Ti4AsN2S (P-6m2)

The starting structure is a calculated one from the Open Quantum Materials Database.

Our DFT code relaxed the cell in r2SCAN, with our DFT code's soft PAW datasets, plane waves to 500 eV, Gaussian smearing of 0.1 eV. A copy was also relaxed with the hybrid HSE06 (our DFT code).

Computing times, on virtual CPUs of a shared Intel Xeon server
Method | k-points | One run
r2SCAN (our DFT code) | 13×13×3 | 69 s on 1 CPU
SCAN (VASP) | 13×13×3 | not given
HSE06 (our DFT code) | 11×11×3 | 1.9 min on 4 CPUs
HSE12s (our DFT code) | 11×11×3 | 2.5 min on 4 CPUs
One run is the wall time to compute the 8-atom cell from scratch, at fixed geometry with those k-points, plus any analysis of its bands, orbitals and charges, which differs between methods.

The formation energy's elemental references include the S8 molecule. The resistivity is only the part that phonons cause in a perfect, ordered crystal, by the Boltzmann equation with harmonic phonons and no thermal expansion. In tests, half of 74 compounds measured 1.1 to 2 times r2SCAN's value, or 1.2 to 2.1 times PBEsol's, in part from their defects. A quarter measured more, carbides often several times as much, and a few about a third less than was computed. The mean over directions is the inverse of the mean conductivity, and is near a polycrystal's value. HSE06 tends to make a metal's bands too wide and its moments too large, so a GGA is often nearer to measurement.

The crystal is hexagonal (P-6m2). Its primitive cell in JSON:
{"lattice_angstrom": [[3.1885, 0.0, 0.0], [-1.5942, 2.7613, 0.0], [0.0, 0.0, 11.3306]], "species": ["N", "N", "S", "Ti", "Ti", "Ti", "Ti", "As"], "fractional": [[0.6667, 0.3333, 0.2562], [0.6667, 0.3333, 0.7438], [0.3333, 0.6667, 0.5], [0.0, 0.0, 0.3499], [0.0, 0.0, 0.6501], [0.3333, 0.6667, 0.1626], [0.3333, 0.6667, 0.8374], [0.0, 0.0, 0.0]]}

Property | Method and value
Formation energy (eV/atom) | r2SCAN gives −1.616, HSE06 gives −1.551
Volume per atom (Å³) | r2SCAN gives 12.47, HSE06 gives 12.24
Resistivity from phonons at 300 K (mean over directions), in μΩ cm | r2SCAN gives 23.8

It has no band gap in r2SCAN, and the states at the Fermi level are mainly Ti d. It has none in HSE06 or HSE12s either.

At 0 K, r2SCAN finds no imaginary vibration in a supercell of 400 atoms.